Monoclinic K3NaTe4O10 from first principles

This crystal was derived from K2S2O5 (P21/m) by replacing 25% of the K by Na in an ordered pattern, then replacing S by Te.

Our DFT code relaxed the cell in r2SCAN, with our DFT code's soft PAW datasets, plane waves to 500 eV, Gaussian smearing of 0.02 eV. That geometry also served for the hybrid HSE06 (our DFT code).

Computing times, on virtual CPUs of a shared AMD EPYC server
Method | k-points | One run
r2SCAN (our DFT code) | 3×4×3 | 93 s on 1 CPU
r2SCAN+D3(BJ) (our DFT code) | 3×4×3 | 81 s on 1 CPU
HSE06 (our DFT code) | 2×2×2 | 67 s on 1 CPU
DSH (VASP) | 2×2×2 | not given
One run is the wall time to compute the 18-atom cell from scratch, at fixed geometry with those k-points, plus any analysis of its bands, orbitals and charges, which differs between methods. One run of DSH (VASP) leaves out the run for its permittivity.

An atom moved by 2.0 Å as the cell relaxed, so its bonds may not be those that it was built with. The cell's proportions changed by 36% as it relaxed. A machine-learned potential finds that this structure, once disturbed, distorts and gains at least 56 meV per atom. Spin-orbit coupling is left out of the properties listed below, though the crystal holds Te.

Monoclinic, Pm (No. 6), with a = 7.567 Å, b = 5.774 Å, c = 9.126 Å, β = 106.2°
O 1a (0.580, 0, 0.240), 1b (0.429, 1/2, 0.928), 2c (0.858, 0.267, 0.168), 2c (0.099, 0.243, 0.893), 2c (0.234, 0.267, 0.297), 2c (0.782, 0.234, 0.649)
Te 1a (0.831, 0, 0.281), 1b (0.193, 1/2, 0.807), 1a (0.954, 0, 0.692), 1b (0.077, 1/2, 0.319)
Na 1a (0.239, 0, 0.107)
K 1b (0.760, 1/2, 0.889), 1a (0.468, 0, 0.501), 1b (0.524, 1/2, 0.224)

Band gap (eV): r2SCAN gives 2.37, HSE06 gives 3.39
Formation energy (eV/atom): r2SCAN gives −1.295
Volume per atom (Å³): r2SCAN gives 21.27
Harmonic-mean electron mass (m_e): r2SCAN gives 1.173

In r2SCAN the gap is nearly direct; the valence edge is mainly O p; the conduction edge is mainly Te p and O p. The hybrid DSH in the program VASP disagrees on the band gap, giving 5.19 eV. Local-orbital PBEsol in the program CP2K has no result, as its relaxation didn't settle in 14 steps.

At 0 K, r2SCAN finds it unstable, with imaginary vibration at the zone centre (down to 115i cm⁻¹).